Monoclinic Os4Cd3Si3 from first principles

The starting structure is that of Ru2Al3 (I4/mmm), with Ru replaced by Os and Al replaced by equal parts of Cd and Si in one ordered arrangement.

r2SCAN: meta-GGA DFT (VASP), gave the structure
PBEsol: plane-wave DFT (Quantum ESPRESSO), relaxed for itself
PET-MAD-S 1.6: machine-learned potential, relaxed for itself

Computing times, on virtual CPUs of a shared Intel Xeon server
Method | k-points | One run
r2SCAN (VASP) | 10×5×10 | not given
r2SCAN (GPAW) | 10×5×10 | 20 min on 8 CPUs
PBEsol (Quantum ESPRESSO) | 10×5×10 | not given
PET-MAD-S 1.6 | n/a | under 1 s on 1 CPU
One run is the wall time to compute the 10-atom cell from scratch, at fixed geometry with those k-points, plus any analysis of its bands, orbitals and charges, which differs between methods.

The density of states is a broadened average over interpolated bands, and can be 20% or more from the value at the Fermi level itself.

{"space_group": "C2/m (No. 12)", "abc_angstrom": [14.301, 3.009, 7.223], "angles": [90, 102.51, 90], "sites": [["Si", "2a", 0, 0, 0], ["Si", "4i", 0.2035, 0, 0.0993], ["Cd", "4i", 0.1905, 0, 0.5884], ["Cd", "2c", 0, 0, 0.5], ["Os", "4i", 0.5998, 0, 0.2391], ["Os", "4i", 0.3851, 0, 0.1404]]}

Property | r2SCAN | PBEsol | PET-MAD-S 1.6
Formation energy (eV/atom) | 0.076 | 0.059 | 0.075
Volume per atom (Å³) | 15.17 | 14.91 | 14.99
Bulk modulus (GPa) | n/a | n/a | 179
Density of states at E_F (states/eV per atom) | 0.65 | 0.72 | n/a

It has no band gap in r2SCAN, and the states at the Fermi level are mainly Os d.

At 0 K, PET-MAD-S 1.6 finds no imaginary vibration in a supercell of 40 atoms. In r2SCAN it is unstable against its elements.